Relaxed structures: Cr

The outermost plane of Cr on both faces of a (111) film of Cr was replaced by V, Mn or Mo. The film has 9 atoms in its cell. They relaxed, at the in-plane lattice that an earlier step gave it.

A (111) film of Cr, about 7 Å thick, relaxed in PBEsol (VASP):
9
Lattice="3.9808 0 0 -1.9904 3.4475 0 0 0 19.4952" pbc="T T F"
Cr 0 2.298 6.735
Cr 1.99 1.149 7.389
Cr 0 0 8.035
Cr 0 2.298 8.918
Cr 1.99 1.149 9.748
Cr 0 0 10.578
Cr 0 2.298 11.461
Cr 1.99 1.149 12.106
Cr 0 0 12.76

A (111) film of Cr, about 7 Å thick, relaxed in LDA (CP2K):
9
Lattice="3.9808 0 0 -1.9904 3.4475 0 0 0 19.4952" pbc="T T F"
Cr 0 2.298 6.817
Cr 1.99 1.149 7.432
Cr 0 0 8.034
Cr 0 2.298 8.942
Cr 1.99 1.149 9.748
Cr 0 0 10.553
Cr 0 2.298 11.462
Cr 1.99 1.149 12.064
Cr 0 0 12.678

A (111) film of Cr, about 7 Å thick, with V for the outermost Cr, relaxed in PBEsol (VASP):
9
Lattice="3.9808 0 0 -1.9904 3.4475 0 0 0 19.0303" pbc="T T F"
V 0 2.298 6.399
Cr 1.99 1.149 7.191
Cr 0 0 7.837
Cr 0 2.298 8.697
Cr 1.99 1.149 9.515
Cr 0 0 10.333
Cr 0 2.298 11.193
Cr 1.99 1.149 11.839
V 0 0 12.632

A (111) film of Cr, about 7 Å thick, with V for the outermost Cr, relaxed in LDA (CP2K):
9
Lattice="3.9808 0 0 -1.9904 3.4475 0 0 0 19.0303" pbc="T T F"
V 0 2.298 6.473
Cr 1.99 1.149 7.233
Cr 0 0 7.861
Cr 0 2.298 8.714
Cr 1.99 1.149 9.515
Cr 0 0 10.317
Cr 0 2.298 11.169
Cr 1.99 1.149 11.798
V 0 0 12.557

A (111) film of Cr, about 7 Å thick, with Mn for the outermost Cr, spin-polarized, relaxed in PBEsol (VASP) (doubtful):
9
Lattice="3.9808 0 0 -1.9904 3.4475 0 0 0 19.0303" pbc="T T F"
Mn 0 2.298 6.32
Cr 1.99 1.149 7.128
Cr 0 0 7.824
Cr 0 2.298 8.697
Cr 1.99 1.149 9.515
Cr 0 0 10.333
Cr 0 2.298 11.206
Cr 1.99 1.149 11.903
Mn 0 0 12.71

A (111) film of Cr, about 7 Å thick, with Mo for the outermost Cr, relaxed in PBEsol (VASP):
9
Lattice="3.9808 0 0 -1.9904 3.4475 0 0 0 19.0303" pbc="T T F"
Mo 0 2.298 6.284
Cr 1.99 1.149 7.134
Cr 0 0 7.837
Cr 0 2.298 8.692
Cr 1.99 1.149 9.515
Cr 0 0 10.338
Cr 0 2.298 11.193
Cr 1.99 1.149 11.896
Mo 0 0 12.746

A (111) film of Cr, about 7 Å thick, with Mo for the outermost Cr, relaxed in LDA (CP2K):
9
Lattice="3.9808 0 0 -1.9904 3.4475 0 0 0 19.0303" pbc="T T F"
Mo 0 2.298 6.351
Cr 1.99 1.149 7.179
Cr 0 0 7.864
Cr 0 2.298 8.708
Cr 1.99 1.149 9.515
Cr 0 0 10.322
Cr 0 2.298 11.166
Cr 1.99 1.149 11.852
Mo 0 0 12.679
